Crystal record: SrLuAgS3 (Cmcm)

SrLuAgS3 was built from SrYCuS3 (Cmcm) by replacing Cu by Au, then replacing Y by Lu, then replacing Au by Ag.

Structure relaxed by r2SCAN in a DFT program. Relaxed separately: the hybrid HSE06, PBEsol and the machine-learned potential PET-OMAD-S.

Computing times, on virtual CPUs of a shared AMD EPYC server
Method | k-points | One run
r2SCAN | 7×7×3 | 85 s on 1 CPU
PBEsol | 7×7×3 | 48 s on 1 CPU
r2SCAN+D4 | 7×7×3 | 48 s on 1 CPU
DD-RSH-CAM | 4×4×2 | 69 s on 2 CPUs
HSE06 | 4×4×2 | 52 s on 2 CPUs
PET-OMAD-S | n/a | under 1 s on 1 CPU
One run is the wall time to compute the 12-atom cell from scratch, at fixed geometry with those k-points, plus any analysis of its bands, orbitals and charges, which differs between methods. One run of DD-RSH-CAM leaves out the run for its permittivity. Semilocal runs correct the energies, forces and stresses of HSE06 for a coarse k-mesh, and a single run's time leaves them out.

The formation energy's elemental references include the S8 molecule. The HSE06 k-mesh is coarse, which can put its gap about 0.05 eV off.

Band gap (eV): r2SCAN gives 2.14, HSE06 gives 2.73, PBEsol gives 1.60
Formation energy (eV/atom): r2SCAN gives −1.826, HSE06 gives −1.740, PBEsol gives −1.628, PET-OMAD-S gives −1.552
Volume per atom (Å³): r2SCAN gives 22.41, HSE06 gives 22.55, PBEsol gives 21.49, PET-OMAD-S gives 21.59
Mean static permittivity: r2SCAN gives 18.5, PBEsol gives 18.7
Bulk modulus (GPa): PBEsol gives 60, PET-OMAD-S gives 53
Harmonic-mean electron mass (m_e): r2SCAN gives 0.639, HSE06 gives 0.597, PBEsol gives 0.645
Harmonic-mean hole mass (m_e): r2SCAN gives 0.62, HSE06 gives 0.58, PBEsol gives 0.50
Mean electronic permittivity: r2SCAN gives 5.87, PBEsol gives 6.85
Shear modulus (GPa): PBEsol gives 24, PET-OMAD-S gives 20

In r2SCAN the gap is indirect; the valence edge is mainly S p.

At 0 K, r2SCAN finds no imaginary vibration at the zone centre, though HSE06 finds almost no stiffness against one strain.

The crystal is orthorhombic, Cmcm (No. 63), with a = 3.999 Å, b = 13.235 Å, c = 10.162 Å. Its sites are S 4c (0, 0.0853, 1/4), 8f (0, 0.3633, 0.0506); Ag 4c (0, 0.4702, 1/4); Sr 4c (0, 0.7499, 1/4); Lu 4a (0, 0, 0).